Trigonal Pt3Sn2TeS from first principles

This crystal was modelled from Pt3Pb2TeS (R3m; itself made from Ni3Pb2SeS by substitution) by replacing Pb by Sn.

Method
We optimised the atoms and lattice with plane-wave PBE in VASP, keeping the symmetry. For comparison we relaxed it with the machine-learned potential MACE-MPA-0.

Computing times, on virtual CPUs of a shared server
Method | k-points | One run
PBE (VASP) | 7×7×7 | not given
SCAN (GPAW) | 7×7×7 | 3.1 min on 6 CPUs
MACE-MPA-0 | n/a | under 1 s on 1 CPU
One run is the wall time to compute the 7-atom cell from scratch, at fixed geometry with those k-points, plus any analysis of its bands, orbitals and charges, which differs between methods.

A machine-learned potential finds that this structure, once disturbed, distorts and gains at least 32 meV per atom. The formation energy's elemental references include the S8 molecule.

Structure
Trigonal, R3m (No. 160, hexagonal axes), with a = 6.239 Å, c = 14.009 Å
S 3a (0, 0, 0.2856)
Te 3a (0, 0, 0.7132)
Pt 9b (0.3167, 0.1583, 0.1731)
Sn 3a (0, 0, 0.9903), 3a (0, 0, 0.4916)

Properties
Property | PBE | MACE-MPA-0
Formation energy (eV/atom) | −0.275 | −0.276
Volume per atom (Å³) | 22.49 | 21.63

It has no band gap in PBE.

Stability
At 0 K, MACE-MPA-0 finds it unstable, with imaginary vibration at the zone centre (down to 40i cm⁻¹).